Relaxed structures: InBO3

One point defect at a time was put into InBO3: O vacancy; H interstitial. The perfect cell has 40 atoms. Its lattice was held, and the atoms relaxed.

A neutral O vacancy in InBO3 (R-3c), 40-atom cell, relaxed in PBE:
39
Lattice="0 5.6473 5.2505 -4.8907 -2.8237 5.2505 4.8907 -2.8237 5.2505" pbc="T T T"
In -2.428 -1.403 2.642
In 0.003 2.824 2.633
O 0.705 -1.175 3.88
O -1.384 0.032 3.937
B 0.002 0.01 3.935
O 0.682 1.229 3.961
In -4.881 -2.807 5.25
O -3.152 -2.608 6.525
O -1.039 -1.491 6.469
B -2.41 -1.432 6.503
O -0.694 4.01 6.525
O 1.76 -2.593 6.65
B 2.452 -1.407 6.594
O 3.841 -1.393 6.572
O -3.103 -0.222 6.562
O 1.761 -0.201 6.56
O -0.694 1.615 6.564
B 0.003 2.815 6.568
O 1.387 2.794 6.616
In -2.434 -4.176 7.828
In -0.052 -0.113 7.751
O -1.732 2.605 9.15
O 0.69 -4 9.197
O -1.39 -2.798 9.176
B -0.006 -2.805 9.185
O 0.678 -1.594 9.195
O -1.717 0.213 9.176
O 2.941 0.292 9.204
O -3.817 1.397 9.198
B -2.424 1.414 9.166
O 3.101 2.671 9.207
B 2.379 1.52 9.306
In 0.254 2.544 10.258
In -2.439 -1.4 10.507
In 2.425 -1.415 10.515
O -0.696 -1.22 11.842
B -0.007 -0.016 11.844
O 1.379 -0.009 11.834
O -0.691 1.18 11.812

A neutral H interstitial in InBO3 (R-3c), 40-atom cell, relaxed in PBE:
41
Lattice="0 5.6473 5.2505 -4.8907 -2.8237 5.2505 4.8907 -2.8237 5.2505" pbc="T T T"
In 2.386 -1.414 2.649
O 0.621 -1.211 3.949
O -1.451 -0.004 3.906
B -0.063 -0.006 3.931
O 0.631 1.189 3.94
In -4.855 -2.831 5.269
In 2.381 1.436 5.257
H 2.325 -2.87 5.457
O 1.807 -2.574 6.316
O 3.814 -1.362 6.547
B 2.461 -1.292 6.538
O -3.16 -2.604 6.58
B -2.485 -1.397 6.574
O -1.1 -1.398 6.557
O -3.182 -0.206 6.563
O 1.709 -0.177 6.612
O -0.755 1.637 6.559
B -0.064 2.834 6.564
O 1.323 2.838 6.576
O -0.755 4.038 6.561
In -0.084 0.01 7.875
In 4.855 0.004 7.878
O 0.655 -1.657 9.107
O 3.064 0.186 9.14
O 0.622 -4.044 9.161
O -1.446 -2.833 9.221
B -0.064 -2.837 9.17
O -1.824 0.196 9.184
O -3.907 1.386 9.187
B -2.53 1.376 9.172
O 0.976 1.385 9.191
B 2.354 1.352 9.195
O -1.855 2.581 9.164
O 3.008 2.586 9.377
In -0.184 2.816 10.45
In 2.384 -1.422 10.483
O -0.756 -1.172 11.844
B -0.055 0.019 11.815
O 1.33 0.023 11.78
O -0.744 1.223 11.836
In 2.392 1.373 13.147
